Tetragonal Mo3MnAl2 from first principles

The starting structure is that of Cr3MnAl2 (P4mm), with Cr replaced by Mo.

PBEsol: plane-wave DFT (VASP), gave the structure
MACE-MPA-0: machine-learned potential, relaxed for itself

Computing times, on virtual CPUs of a shared server
Method | k-points | One run
PBEsol (VASP) | 12×12×4 | 2.7 min on 1 CPU
MACE-MPA-0 | n/a | under 1 s on 1 CPU
One run is the wall time to compute the 6-atom cell from scratch, at fixed geometry with those k-points, plus any analysis of its bands, orbitals and charges, which differs between methods.

The density of states is a broadened average over interpolated bands, and can be 20% or more from the value at the Fermi level itself. The properties listed below are for a state with no moment on Mn. The formation energy's elemental references include antiferromagnetic fcc Mn.

The crystal is tetragonal (P4mm). Its primitive cell in extended XYZ format, in Å:
6
Lattice="3.0927 0 0 0 3.0927 0 0 0 8.9497" pbc="T T T"
Al 0 0 0.069
Al 1.546 1.546 4.447
Mn 1.546 1.546 1.576
Mo 0 0 6.053
Mo 0 0 2.811
Mo 1.546 1.546 7.418

Formation energy (eV/atom): PBEsol gives −0.146, MACE-MPA-0 gives −0.170
Volume per atom (Å³): PBEsol gives 14.27, MACE-MPA-0 gives 14.59
Bulk modulus (GPa): PBEsol gives 202, MACE-MPA-0 gives 180
Density of states at E_F (states/eV per atom): PBEsol gives 0.67
Shear modulus (GPa): PBEsol gives 99, MACE-MPA-0 gives 73
Debye temperature from elasticity (K): PBEsol gives 491, MACE-MPA-0 gives 425
Highest phonon at Γ (cm⁻¹): PBEsol gives 355, MACE-MPA-0 gives 313

It has no band gap in PBEsol, and the states at the Fermi level are mainly Mo d and Mn d.

At 0 K, PBEsol finds no imaginary vibration at the zone centre.